Cubic Pb2TiMnO6 from first principles

This crystal was modelled from Sr2TiMnO6 (I4/m; itself made from SrTiO3 by substitution) by replacing Sr by Pb.

PBEsol: plane-wave DFT (Quantum ESPRESSO), gave the structure
HSE06: hybrid DFT (VASP), at the PBEsol geometry
PBEsol+U: plane-wave DFT (VASP; U = 3 eV on Ti d, U = 4 eV on Mn d), at the PBEsol geometry
SevenNet-l3i5: machine-learned potential, relaxed for itself

Computing times, on virtual CPUs of a shared server
Method | k-points | One run
PBEsol (Quantum ESPRESSO) | 6×6×6 | 2.9 min on 2 CPUs
PBEsol+U (VASP) | 6×6×6 | not given
TPSS (VASP) | 6×6×6 | not given
HSE06 (VASP) | 3×3×3 | not given
SevenNet-l3i5 | n/a | under 1 s on 1 CPU
One run is the wall time to compute the 10-atom cell from scratch, at fixed geometry with those k-points, plus any analysis of its bands, orbitals and charges, which differs between methods.

The HSE06 k-mesh misses a band edge, which was reached by a step of 0.52 eV along the PBEsol bands. Spin-orbit coupling is left out of the properties listed below, though the crystal holds Pb. The formation energy's elemental references include antiferromagnetic fcc Mn. Bulk Pb2TiMnO6 was computed with parallel spins. At its relaxed geometry under PBEsol, one antiparallel start ends about 55 meV per magnetic atom lower, so the moment, gap and stability given are not the ground state's.

Cubic, Fm-3m (No. 225), with a = 7.723 Å
O 24e (0, 0, 0.246)
Ti 4b (0, 0, 1/2)
Mn 4a (0, 0, 0)
Pb 8c (1/4, 1/4, 1/4)

Ti has 6 O at 1.96 Å; Mn has 6 O at 1.90 Å.

At 0 K, SevenNet-l3i5 finds it unstable, with imaginary vibration at the zone centre (down to 94i cm⁻¹).

Property | Method and value
Band gap (eV) | PBEsol gives 0.65, HSE06 gives 1.93, PBEsol+U gives 0.63
Formation energy (eV/atom) | PBEsol gives −1.952
Spin moment per atom (μB) | PBEsol gives 0.30, HSE06 gives 0.30, PBEsol+U gives 0.30
Volume per atom (Å³) | PBEsol gives 11.51, SevenNet-l3i5 gives 12.27
Bulk modulus (GPa) | SevenNet-l3i5 gives 149
Harmonic-mean hole mass (m_e) | PBEsol+U gives 0.41

In PBEsol the valence edge is mainly O p and Mn d; the conduction edge is mainly Mn d and Ti d.